Relaxed structures from a DFT study of W on B's site in BN (F-43m); neutral

They can include metastable forms, forms that only their symmetry keeps from distorting, and reference structures, such as a clean host or a free molecule. Many lattices were held, and may come from another functional.

A supercell with the defect (31 B, 32 N and 1 W atoms, net moment 1 μB), relaxed in r2SCAN:
64
Lattice="0 7.2267 0 -7.2267 0 0 0 0 7.2267" pbc="T T T"
B -3.613 0 0.005
B -5.388 1.838 0.042
B -3.613 3.613 0.001
B 0 3.613 0.005
B -1.839 5.388 0.042
N -2.709 0.903 0.903
N -4.488 2.738 0.907
N -0.903 2.709 0.903
N -6.324 4.518 0.903
N -2.738 4.488 0.907
N -4.518 6.324 0.903
N -6.173 1.054 1.076
N -1.054 6.173 1.076
B -3.608 1.812 1.811
B -5.414 3.619 1.811
B -1.813 3.607 1.811
B -3.619 5.414 1.811
B -5.395 0.026 1.854
B -7.2 1.832 1.854
B -0.027 5.395 1.854
B -1.832 7.2 1.854
N -4.493 0.907 2.733
N -0.901 0.901 2.722
N -6.32 2.734 2.733
N -2.711 2.711 2.708
N -4.516 4.516 2.708
N -0.907 4.492 2.733
N -6.326 6.326 2.722
N -2.734 6.32 2.733
B -3.613 0 3.598
B 0 0 3.623
B -5.414 1.813 3.62
B -1.814 1.814 3.599
B -3.613 3.613 3.611
B 0 3.613 3.598
B -5.413 5.412 3.599
B -1.813 5.414 3.62
N -6.328 0.899 4.53
N -2.751 0.909 4.476
N -4.518 2.708 4.515
N -0.909 2.751 4.476
N -6.318 4.476 4.476
N -2.709 4.518 4.515
N -4.476 6.318 4.476
N -0.899 6.327 4.53
B -1.884 0.032 5.369
B -3.627 1.816 5.414
B -0.032 1.884 5.369
B -5.411 3.6 5.414
B -1.816 3.627 5.414
B -7.194 5.343 5.369
B -3.6 5.411 5.414
B -5.343 7.194 5.369
N -1.127 1.127 6.121
N -6.1 6.099 6.121
N -4.509 0.9 6.328
N -6.326 2.718 6.328
N -2.749 2.749 6.318
N -4.478 4.478 6.318
N -0.901 4.509 6.328
N -2.718 6.326 6.328
W 0 0 7.066
B -1.873 1.873 7.205
B -5.354 5.354 7.206

A supercell with the defect (107 B, 108 N and 1 W atoms, net moment 1 μB), relaxed in r2SCAN:
216
Lattice="0 10.84 0 -10.84 0 0 0 0 10.84" pbc="T T T"
B -3.62 0.001 0.001
B -8.991 1.849 0.041
B -5.421 1.811 0
B -7.208 3.632 0.004
B -0.001 3.621 0.001
B -9.029 5.419 0
B -5.42 5.42 0
B -1.811 5.421 0
B -10.839 7.22 0.001
B -3.633 7.207 0.004
B -5.419 9.029 0
B -1.851 8.989 0.043
B -7.22 10.839 0.001
N -6.32 0.905 0.906
N -2.716 0.904 0.9
N -4.522 2.716 0.905
N -0.905 2.716 0.9
N -8.086 2.754 0.91
N -9.935 4.52 0.906
N -6.314 4.526 0.905
N -2.716 4.522 0.905
N -8.124 6.318 0.905
N -4.527 6.313 0.905
N -0.906 6.319 0.906
N -9.936 8.124 0.9
N -6.319 8.124 0.905
N -2.755 8.085 0.91
N -8.124 9.935 0.9
N -4.521 9.934 0.906
N -9.774 1.065 1.078
N -1.068 9.772 1.082
B -5.42 0 1.809
B -7.208 1.819 1.817
B -3.617 1.809 1.809
B -9.022 3.632 1.817
B -5.418 3.618 1.81
B -1.809 3.617 1.808
B -7.222 5.422 1.81
B -3.618 5.418 1.81
B 0 5.42 1.809
B -9.031 7.223 1.809
B -5.422 7.222 1.81
B -1.819 7.207 1.818
B -7.223 9.031 1.809
B -3.633 9.021 1.818
B -8.998 0.029 1.859
B -10.811 1.842 1.859
B -0.029 8.997 1.861
B -1.843 10.811 1.861
N -8.089 0.91 2.749
N -4.52 0.905 2.714
N -0.901 0.901 2.721
N -6.315 2.717 2.716
N -2.711 2.71 2.71
N -9.93 2.751 2.749
N -8.123 4.525 2.716
N -4.517 4.517 2.712
N -0.906 4.52 2.713
N -9.935 6.32 2.714
N -6.323 6.323 2.712
N -2.718 6.314 2.717
N -8.13 8.129 2.71
N -4.526 8.122 2.717
N -0.911 8.087 2.75
N -9.939 9.939 2.721
N -6.32 9.934 2.713
N -2.753 9.929 2.75
B -7.21 0.004 3.628
B 0 0 3.619
B -9.022 1.818 3.63
B -5.418 1.81 3.616
B -1.807 1.807 3.617
B -10.836 3.63 3.628
B -7.222 3.618 3.616
B -3.614 3.614 3.612
B -9.03 5.422 3.616
B -5.42 5.42 3.614
B -1.81 5.417 3.616
B -7.226 7.226 3.612
B -3.618 7.222 3.617
B -0.004 7.209 3.629
B -9.033 9.033 3.617
B -5.423 9.03 3.616
B -1.818 9.022 3.63
B -3.631 10.836 3.629
N -9.934 0.906 4.521
N -6.316 0.905 4.523
N -2.715 0.904 4.52
N -8.123 2.717 4.524
N -4.518 2.713 4.515
N -0.905 2.714 4.52
N -9.935 4.524 4.523
N -6.322 4.518 4.517
N -2.713 4.517 4.515
N -8.127 6.322 4.515
N -4.519 6.321 4.517
N -0.906 6.315 4.523
N -9.936 8.125 4.52
N -6.323 8.127 4.515
N -2.718 8.123 4.524
N -8.126 9.935 4.52
N -4.525 9.934 4.523
N -0.907 9.933 4.521
B -9.03 0.001 5.419
B -5.42 0 5.414
B -1.81 -0.001 5.42
B -7.223 1.81 5.42
B -3.619 1.81 5.413
B 0.001 1.81 5.419
B -9.03 3.617 5.42
B -5.421 3.615 5.417
B -1.81 3.619 5.413
B -7.225 5.419 5.417
B -3.616 5.42 5.417
B 0 5.42 5.414
B -9.03 7.221 5.413
B -5.42 7.224 5.417
B -1.811 7.223 5.42
B -7.221 9.03 5.413
B -3.617 9.029 5.42
B -0.001 9.03 5.42
N -8.126 0.905 6.321
N -4.529 0.906 6.309
N -0.906 0.906 6.322
N -9.935 2.714 6.321
N -6.325 2.713 6.321
N -2.72 2.719 6.31
N -8.127 4.515 6.321
N -4.52 4.519 6.318
N -0.906 4.529 6.309
N -9.934 6.311 6.309
N -6.321 6.32 6.318
N -2.713 6.324 6.321
N -8.121 8.121 6.31
N -4.516 8.127 6.321
N -0.906 8.126 6.32
N -9.934 9.934 6.322
N -6.312 9.934 6.309
N -2.714 9.934 6.32
B -3.639 0.003 7.201
B 0 0 7.228
B -9.03 1.81 7.226
B -5.425 1.811 7.218
B -1.822 1.822 7.199
B -7.226 3.614 7.224
B -3.62 3.62 7.218
B -0.004 3.638 7.201
B -9.029 5.415 7.218
B -5.42 5.42 7.222
B -1.811 5.425 7.218
B -10.837 7.201 7.201
B -7.22 7.22 7.218
B -3.614 7.226 7.224
B -9.018 9.018 7.199
B -5.415 9.029 7.218
B -1.811 9.029 7.225
B -7.202 10.836 7.201
N -9.941 0.899 8.137
N -6.319 0.905 8.123
N -2.766 0.914 8.076
N -8.13 2.71 8.131
N -4.529 2.72 8.119
N -0.914 2.765 8.076
N -9.935 4.521 8.123
N -6.324 4.516 8.125
N -2.72 4.529 8.119
N -8.12 6.311 8.119
N -4.517 6.323 8.125
N -0.906 6.319 8.123
N -9.926 8.075 8.076
N -6.311 8.12 8.119
N -2.711 8.129 8.131
N -8.075 9.926 8.076
N -4.522 9.934 8.123
N -0.899 9.941 8.136
B -5.42 0 9.028
B -1.888 0.036 8.974
B -7.22 1.809 9.033
B -3.643 1.824 9.018
B -0.035 1.888 8.975
B -9.031 3.62 9.033
B -5.425 3.62 9.028
B -1.824 3.643 9.018
B -7.22 5.415 9.028
B -3.62 5.425 9.028
B 0 5.42 9.028
B -9.016 7.197 9.018
B -5.415 7.22 9.028
B -1.81 7.22 9.033
B -10.804 8.952 8.974
B -7.197 9.016 9.018
B -3.62 9.03 9.033
B -8.952 10.805 8.975
N -1.129 1.13 9.733
N -9.71 9.711 9.733
N -8.117 0.899 9.94
N -4.522 0.908 9.933
N -9.941 2.723 9.94
N -6.32 2.716 9.934
N -2.768 2.767 9.926
N -8.124 4.52 9.934
N -4.53 4.529 9.933
N -0.909 4.522 9.933
N -9.932 6.318 9.933
N -6.311 6.31 9.933
N -2.716 6.319 9.934
N -8.073 8.072 9.927
N -4.521 8.124 9.934
N -0.899 8.117 9.94
N -6.318 9.931 9.933
N -2.723 9.941 9.94
W -0.004 10.836 10.699
B -1.881 1.882 10.814
B -3.64 3.64 10.836
B -7.2 7.2 10.836
B -8.958 8.959 10.814

A supercell with the defect (31 B, 32 N and 1 W atoms, net moment 1 μB), relaxed in HSE06 with r2SCAN's correction to the forces for the k-mesh:
64
Lattice="0 7.1949 0 -7.1949 0 0 0 0 7.1949" pbc="T T T"
B -3.598 0 0
B -5.361 1.834 0.036
B 0 3.597 0
B -1.833 5.362 0.035
N -2.699 0.897 0.896
N -4.469 2.726 0.9
N -0.901 2.695 0.896
N -6.298 4.496 0.896
N -2.729 4.466 0.9
N -4.5 6.294 0.896
N -6.144 1.051 1.067
N -1.053 6.141 1.065
B -5.369 0.025 1.841
B -7.169 1.826 1.841
B -3.592 1.805 1.798
B -5.39 3.603 1.798
B -1.805 3.592 1.798
B -3.603 5.39 1.798
B -0.025 5.37 1.84
B -1.825 7.17 1.84
N -4.474 0.901 2.719
N -0.898 0.895 2.706
N -6.294 2.72 2.719
N -2.701 2.697 2.693
N -4.497 4.494 2.693
N -0.905 4.471 2.718
N -6.3 6.297 2.706
N -2.724 6.29 2.718
B -3.597 0 3.577
B 0 0 3.601
B -5.391 1.804 3.599
B -1.806 1.806 3.579
B -3.597 3.598 3.59
B 0 3.598 3.577
B -5.389 5.389 3.579
B -1.804 5.391 3.599
N -6.302 0.893 4.508
N -2.741 0.903 4.452
N -4.5 2.695 4.492
N -0.907 2.737 4.452
N -6.292 4.454 4.452
N -2.698 4.497 4.492
N -4.458 6.288 4.452
N -0.897 6.298 4.508
B -1.875 0.031 5.34
B -0.032 1.875 5.339
B -7.163 5.32 5.34
B -5.32 7.163 5.339
B -3.61 1.808 5.385
B -5.387 3.585 5.385
B -1.808 3.61 5.385
B -3.585 5.387 5.385
N -1.126 1.122 6.09
N -6.073 6.069 6.09
N -4.492 0.895 6.297
N -6.3 2.703 6.297
N -2.739 2.736 6.287
N -4.459 4.456 6.287
N -0.899 4.487 6.297
N -2.707 6.296 6.297
W -7.193 0.002 7.033
B -1.866 1.865 7.17
B -3.597 3.598 7.191
B -5.33 5.329 7.17

A supercell with the defect (31 B, 32 N and 1 W atoms, net moment 1 μB), relaxed in PBEsol with r2SCAN's correction to the forces for the k-mesh:
64
Lattice="0 7.2134 0 -7.2134 0 0 0 0 7.2134" pbc="T T T"
B -3.606 0.001 0.003
B -5.39 1.824 0.031
B -7.212 3.608 0.003
B -1.822 5.392 0.031
N -2.705 0.901 0.901
N -4.486 2.728 0.902
N -0.903 2.703 0.901
N -6.313 4.509 0.901
N -2.73 4.484 0.902
N -4.511 6.311 0.901
N -6.181 1.033 1.069
N -1.035 6.178 1.069
B -5.389 0.02 1.846
B -7.193 1.824 1.846
B -3.604 1.81 1.803
B -5.403 3.61 1.803
B -1.808 3.606 1.803
B -3.608 5.405 1.803
B -0.018 5.391 1.846
B -1.822 7.195 1.846
N -4.489 0.904 2.723
N -0.901 0.899 2.719
N -6.31 2.724 2.723
N -2.708 2.706 2.7
N -4.507 4.505 2.7
N -0.906 4.487 2.723
N -6.314 6.312 2.719
N -2.726 6.308 2.723
B -7.212 0.001 3.616
B -3.606 0.001 3.582
B -5.403 1.81 3.609
B -1.811 1.813 3.589
B -7.212 3.608 3.582
B -3.606 3.608 3.6
B -5.4 5.402 3.589
B -1.808 5.406 3.609
N -6.318 0.896 4.527
N -2.749 0.907 4.462
N -4.511 2.702 4.505
N -0.909 2.747 4.462
N -6.306 4.464 4.462
N -2.705 4.509 4.505
N -4.466 6.304 4.462
N -0.898 6.316 4.527
B -1.888 0.028 5.357
B -3.617 1.814 5.4
B -0.026 1.89 5.357
B -5.4 3.596 5.4
B -1.811 3.619 5.4
B -7.185 5.326 5.357
B -3.594 5.402 5.4
B -5.323 7.188 5.357
N -1.139 1.137 6.097
N -6.077 6.075 6.097
N -4.497 0.898 6.315
N -6.315 2.717 6.315
N -2.746 2.744 6.304
N -4.47 4.467 6.304
N -0.9 4.495 6.315
N -2.719 6.313 6.315
W -7.212 0.001 6.997
B -1.869 1.871 7.197
B -3.606 3.608 7.211
B -5.342 5.344 7.197
